Relaxed structures: BaPtIn3

Films of BaPtIn3 with (100) faces were cut to different thicknesses. Each has the bulk's composition, and bare surfaces. The in-plane lattice was held at the bulk's, and all atoms relaxed.

BaPtIn3 (I4mm), relaxed in r2SCAN (VASP):
{"group": "I4mm", "cell": {"a": 4.819, "c": 11.653}, "sites": [["Ba", "2a", 0, 0, 0.0001], ["In", "2a", 0, 0, 0.4012], ["In", "4b", 0, 0.5, 0.2407], ["Pt", "2a", 0, 0, 0.6305]]}

BaPtIn3 (I4mm), relaxed in PBEsol (GPAW):
{"group": "I4mm", "cell": {"a": 4.763, "c": 11.535}, "sites": [["Ba", "2a", 0, 0, 0.9998], ["In", "2a", 0, 0, 0.401], ["In", "4b", 0, 0.5, 0.2411], ["Pt", "2a", 0, 0, 0.6301]]}

The (100) surface of BaPtIn3 (I4mm), 4.8 Å film, relaxed in r2SCAN (VASP):
10
Lattice="11.66 0 0 0 4.8267 0 0 0 15.3807" pbc="T T F"
In 9.017 0 5.87
Ba 5.683 2.413 6.267
In 10.679 2.413 6.429
In 2.489 0 6.755
Pt 1.435 2.413 7.521
Pt 7.265 0 7.86
In 8.319 2.413 8.626
In 4.849 0 8.952
Ba 11.513 0 9.114
In 3.187 2.413 9.511

The (100) surface of BaPtIn3 (I4mm), 4.8 Å film, relaxed in PBEsol (GPAW):
10
Lattice="11.5348 0 0 0 4.763 0 0 0 15.3807" pbc="T T F"
In 8.924 0 5.863
Ba 5.579 2.382 6.301
In 10.579 2.382 6.394
In 2.49 0 6.82
Pt 1.416 2.382 7.538
Pt 7.183 0 7.843
In 8.258 2.382 8.561
In 4.811 0 8.987
Ba 11.346 0 9.08
In 3.157 2.382 9.518

The (100) surface of BaPtIn3 (I4mm), 7.1 Å film, relaxed in r2SCAN (VASP):
15
Lattice="11.66 0 0 0 4.8267 0 0 0 17.7615" pbc="T T F"
In 2.631 0 6.222
In 10.484 2.413 6.363
In 8.728 0 6.545
Ba 5.85 2.413 6.507
Pt 1.472 2.413 6.713
Ba 0.141 0 8.881
In 4.631 0 8.881
Pt 7.3 0 8.881
In 3.018 2.413 8.881
In 8.657 2.413 8.881
Pt 1.472 2.413 11.048
In 8.728 0 11.216
Ba 5.85 2.413 11.254
In 10.484 2.413 11.399
In 2.631 0 11.539

The (100) surface of BaPtIn3 (I4mm), 7.1 Å film, relaxed in PBEsol (GPAW):
15
Lattice="11.5348 0 0 0 4.763 0 0 0 17.7615" pbc="T T F"
In 2.625 0 6.294
In 10.363 2.382 6.372
In 8.63 0 6.56
Ba 5.794 2.382 6.551
Pt 1.452 2.382 6.72
Ba 0.118 0 8.881
In 4.576 0 8.881
Pt 7.218 0 8.881
In 2.975 2.382 8.881
In 8.583 2.382 8.881
Pt 1.452 2.382 11.042
In 8.63 0 11.201
Ba 5.794 2.382 11.211
In 10.363 2.382 11.39
In 2.625 0 11.468

The (100) surface of BaPtIn3 (I4mm), 9.5 Å film, relaxed in r2SCAN (VASP):
20
Lattice="11.66 0 0 0 4.8267 0 0 0 20.1422" pbc="T T F"
In 2.647 0 6.332
In 8.767 0 6.341
In 10.562 2.413 6.269
Ba 5.745 2.413 6.561
Pt 1.517 2.413 6.856
Pt 7.303 0 8.611
In 8.652 2.413 8.745
Ba 0.085 0 8.819
In 4.632 0 8.903
In 2.865 2.413 9.176
In 8.695 0 10.967
In 10.462 2.413 11.239
Ba 5.915 2.413 11.324
In 2.822 0 11.398
Pt 1.473 2.413 11.532
Pt 7.347 0 13.286
Ba 11.575 0 13.581
In 2.937 2.413 13.801
In 8.477 2.413 13.811
In 4.732 0 13.873

The (100) surface of BaPtIn3 (I4mm), 9.5 Å film, relaxed in PBEsol (GPAW):
20
Lattice="11.5348 0 0 0 4.763 0 0 0 20.1422" pbc="T T F"
In 10.45 2.382 6.292
In 2.647 0 6.389
In 8.68 0 6.369
Ba 5.675 2.382 6.611
Pt 1.51 2.382 6.867
Pt 7.211 0 8.616
In 8.562 2.382 8.749
Ba 0.078 0 8.824
In 4.572 0 8.93
In 2.825 2.382 9.187
In 8.592 0 10.955
In 10.339 2.382 11.212
Ba 5.845 2.382 11.318
In 2.795 0 11.393
Pt 1.443 2.382 11.527
Pt 7.278 0 13.275
Ba 11.442 0 13.531
In 2.912 2.382 13.773
In 8.414 2.382 13.753
In 4.682 0 13.851
